Relaxed structures: Ir2Co7Ni

Hydrostatic pressure was applied to Ir2Co7Ni. The atoms and the lattice relaxed at each pressure.

Ir2Co7Ni (P3m1), at 5 GPa, spin-polarized, relaxed in PBEsol (VASP):
{"group": "P3m1", "cell": {"a": 2.55, "c": 19.864}, "sites": [["Co", "1b", "1/3", "2/3", 0.2447], ["Co", "1b", "1/3", "2/3", 0.6474], ["Co", "1b", "1/3", "2/3", 0.8597], ["Co", "1c", "2/3", "1/3", 0.1489], ["Co", "1c", "2/3", "1/3", 0.3407], ["Co", "1c", "2/3", "1/3", 0.5524], ["Co", "1c", "2/3", "1/3", 0.9545], ["Ir", "1b", "1/3", "2/3", 0.4463], ["Ir", "1c", "2/3", "1/3", 0.7535], ["Ni", "1b", "1/3", "2/3", 0.0519]]}

Ir2Co7Ni (P3m1), at 10 GPa, spin-polarized, relaxed in PBEsol (VASP):
{"group": "P3m1", "cell": {"a": 2.536, "c": 19.725}, "sites": [["Co", "1b", "1/3", "2/3", 0.2447], ["Co", "1b", "1/3", "2/3", 0.6474], ["Co", "1b", "1/3", "2/3", 0.8598], ["Co", "1c", "2/3", "1/3", 0.1489], ["Co", "1c", "2/3", "1/3", 0.3405], ["Co", "1c", "2/3", "1/3", 0.5523], ["Co", "1c", "2/3", "1/3", 0.9547], ["Ir", "1b", "1/3", "2/3", 0.4462], ["Ir", "1c", "2/3", "1/3", 0.7536], ["Ni", "1b", "1/3", "2/3", 0.0519]]}

Ir2Co7Ni (P3m1), at 20 GPa, spin-polarized, relaxed in PBEsol (VASP):
{"group": "P3m1", "cell": {"a": 2.511, "c": 19.475}, "sites": [["Co", "1b", "1/3", "2/3", 0.2446], ["Co", "1b", "1/3", "2/3", 0.6473], ["Co", "1b", "1/3", "2/3", 0.8599], ["Co", "1c", "2/3", "1/3", 0.149], ["Co", "1c", "2/3", "1/3", 0.3404], ["Co", "1c", "2/3", "1/3", 0.5523], ["Co", "1c", "2/3", "1/3", 0.9548], ["Ir", "1b", "1/3", "2/3", 0.4462], ["Ir", "1c", "2/3", "1/3", 0.7537], ["Ni", "1b", "1/3", "2/3", 0.0519]]}
